Relaxed structures: RhIn3

In RhIn3, a fraction x of the In atoms was replaced by Al. Every composition used one cell of 16 atoms with 12 of these sites, and the atoms and the lattice relaxed.

RhIn3 (Pnma), relaxed in PBEsol (VASP):
{"group": "Pnma", "cell": {"a": 7.372, "b": 8.314, "c": 5.302}, "sites": [["In", "4c", 0.01, 0.75, 0.4114], ["In", "8d", 0.1719, 0.5525, 0.8698], ["Rh", "4c", 0.1279, 0.25, 0.0703]]}

RhIn3 (Pnma), relaxed in optPBE-vdW (VASP):
{"group": "Pnma", "cell": {"a": 7.523, "b": 8.44, "c": 5.481}, "sites": [["In", "4c", 0.0116, 0.75, 0.4095], ["In", "8d", 0.1726, 0.5537, 0.867], ["Rh", "4c", 0.128, 0.25, 0.0646]]}

RhAlIn2 (Pnma), relaxed in r2SCAN (VASP):
{"group": "Pnma", "cell": {"a": 6.938, "b": 8.33, "c": 5.392}, "sites": [["Al", "4c", 0.0074, 0.75, 0.3933], ["In", "8d", 0.1651, 0.5545, 0.8382], ["Rh", "4c", 0.147, 0.25, 0.0225]]}

Rh2Al3In3 (Pmc21), relaxed in optPBE-vdW (VASP):
{"group": "Pmc2_1", "cell": {"a": 7.937, "b": 5.434, "c": 7.111}, "sites": [["Al", "2b", 0.5, 0.1291, 0.0182], ["Al", "4c", 0.1954, 0.1022, 0.3336], ["In", "2a", 0, 0.3389, 0.9971], ["In", "4c", 0.3079, 0.386, 0.6739], ["Rh", "2a", 0, 0.1619, 0.6228], ["Rh", "2b", 0.5, 0.2582, 0.3468]]}

Rh2Al3In3 (Pmc21), relaxed in r2SCAN (VASP):
{"group": "Pmc2_1", "cell": {"a": 7.944, "b": 5.173, "c": 7.127}, "sites": [["Al", "2b", 0.5, 0.1541, 0.0139], ["Al", "4c", 0.1935, 0.1108, 0.3359], ["In", "2a", 0, 0.3407, 0.9936], ["In", "4c", 0.3081, 0.3769, 0.6725], ["Rh", "2a", 0, 0.1596, 0.6234], ["Rh", "2b", 0.5, 0.2658, 0.3523]]}

RhAl3 (Pnma), relaxed in optPBE-vdW (VASP):
{"group": "Pnma", "cell": {"a": 7.005, "b": 7.706, "c": 4.779}, "sites": [["Al", "4c", 0.0097, 0.75, 0.4227], ["Al", "8d", 0.1684, 0.5594, 0.8878], ["Rh", "4c", 0.1321, 0.25, 0.0661]]}
